Crystal record: Zr2S3Se (P-6m2)

Zr2S3Se was modelled from Mo2S3Se (P-6m2; itself made from MoS2 by substitution) by replacing Mo by Zr.

VASP relaxed the cell in PBE+D3(BJ), with PBE PAW potentials (S, Se, Zr_sv), a 500 eV cutoff, Gaussian smearing of 0.1 eV.

Computing times, on virtual CPUs of a shared server
Method | k-points | One run
PBE+D3(BJ) (VASP) | 12×12×2 | 2.8 min on 6 CPUs
One run is the wall time to compute the 12-atom cell from scratch, at fixed geometry with those k-points, plus any analysis of its bands, orbitals and charges, which differs between methods.

The density of states is a broadened average over interpolated bands, and can be 20% or more from the value at the Fermi level itself. The orbitals' densities at the program's own Fermi level add up to more than the PBE+D3(BJ) density of states. Two such values in three are over 10% too low, and some by half. The formation energy's elemental references include the S8 molecule.

Method | Formation energy (eV/atom) | Volume per atom (Å³) | Density of states within 0.4 eV of E_F (states/eV per atom)
PBE+D3(BJ) | −1.405 | 22.28 | 0.26

It has no band gap in PBE+D3(BJ), and the states at the Fermi level are mainly Zr d and S p. The tight-binding model GFN1-xTB disagrees on the density of states within 0.4 eV of E_F, giving 0.58 states/eV per atom.

The crystal is hexagonal (P-6m2). Its primitive cell in fractional coordinates:
a, b, c = 3.571, 3.571, 24.21 Å; α, β, γ = 90°, 90°, 120°
S 0.3333 0.6667 0.9356
S 0.3333 0.6667 0.0644
S 0 0 0.6816
S 0.3333 0.6667 0.4356
S 0 0 0.3184
S 0.3333 0.6667 0.5644
Se 0 0 0.8164
Se 0 0 0.1836
Zr 0.3333 0.6667 0.7439
Zr 0 0 0
Zr 0.3333 0.6667 0.2561
Zr 0 0 0.5